Relaxed structures: La4Ni2Zn2BC

In La4Ni2Zn2BC, every Ni atom was replaced by Fe, Co or Pd. Each began in the structure of La4Ni2Zn2BC, and the atoms and the lattice relaxed within its symmetry.

La4Ni2Zn2BC (I4/mmm), relaxed in PBEsol (our DFT code):
{"group": "I4/mmm", "cell": {"a": 7.525, "c": 7.408}, "sites": [["B", "2b", 0, 0, 0.5], ["C", "2a", 0, 0, 0], ["La", "8h", 0.2441, 0.2441, 0], ["Ni", "4e", 0, 0, 0.2487], ["Zn", "4d", 0, 0.5, 0.25]]}

La4Ni2Zn2BC (I4/mmm), relaxed in AM05 (VASP):
{"group": "I4/mmm", "cell": {"a": 7.522, "c": 7.426}, "sites": [["B", "2b", 0, 0, 0.5], ["C", "2a", 0, 0, 0], ["La", "8h", 0.2438, 0.2438, 0], ["Ni", "4e", 0, 0, 0.2487], ["Zn", "4d", 0, 0.5, 0.25]]}

La4Ni2Zn2BC (I4/mmm), relaxed in TM (VASP):
{"group": "I4/mmm", "cell": {"a": 7.554, "c": 7.44}, "sites": [["B", "2b", 0, 0, 0.5], ["C", "2a", 0, 0, 0], ["La", "8h", 0.2444, 0.2444, 0], ["Ni", "4e", 0, 0, 0.2487], ["Zn", "4d", 0, 0.5, 0.25]]}

La4Fe2Zn2BC (I4/mmm), spin-polarized, unstable to distortion according to a learned potential, relaxed in r2SCAN (our DFT code) (doubtful):
{"group": "I4/mmm", "cell": {"a": 7.641, "c": 7.707}, "sites": [["B", "2a", 0, 0, 0], ["C", "2b", 0, 0, 0.5], ["Fe", "4e", 0, 0, 0.253], ["La", "8h", 0.2448, 0.2448, 0.5], ["Zn", "4d", 0, 0.5, 0.25]]}

La4Co2Zn2BC (I4/mmm), relaxed in r2SCAN (our DFT code):
{"group": "I4/mmm", "cell": {"a": 7.625, "c": 7.413}, "sites": [["B", "2b", 0, 0, 0.5], ["C", "2a", 0, 0, 0], ["Co", "4e", 0, 0, 0.2448], ["La", "8h", 0.2467, 0.2467, 0], ["Zn", "4d", 0, 0.5, 0.25]]}

La4Pd2Zn2BC (I4/mmm), relaxed in AM05 (VASP):
{"group": "I4/mmm", "cell": {"a": 7.494, "c": 7.993}, "sites": [["B", "2a", 0, 0, 0], ["C", "2b", 0, 0, 0.5], ["La", "8h", 0.2399, 0.2399, 0.5], ["Pd", "4e", 0, 0, 0.2436], ["Zn", "4d", 0, 0.5, 0.25]]}

La4Pd2Zn2BC (I4/mmm), relaxed in TM (VASP):
{"group": "I4/mmm", "cell": {"a": 7.509, "c": 8.033}, "sites": [["B", "2a", 0, 0, 0], ["C", "2b", 0, 0, 0.5], ["La", "8h", 0.2403, 0.2403, 0.5], ["Pd", "4e", 0, 0, 0.243], ["Zn", "4d", 0, 0.5, 0.25]]}

La4Pd2Zn2BC (I4/mmm), relaxed in HSE06 (our DFT code):
{"group": "I4/mmm", "cell": {"a": 7.61, "c": 8.08}, "sites": [["B", "2a", 0, 0, 0], ["C", "2b", 0, 0, 0.5], ["La", "8h", 0.2371, 0.2371, 0.5], ["Pd", "4e", 0, 0, 0.2395], ["Zn", "4d", 0, 0.5, 0.25]]}
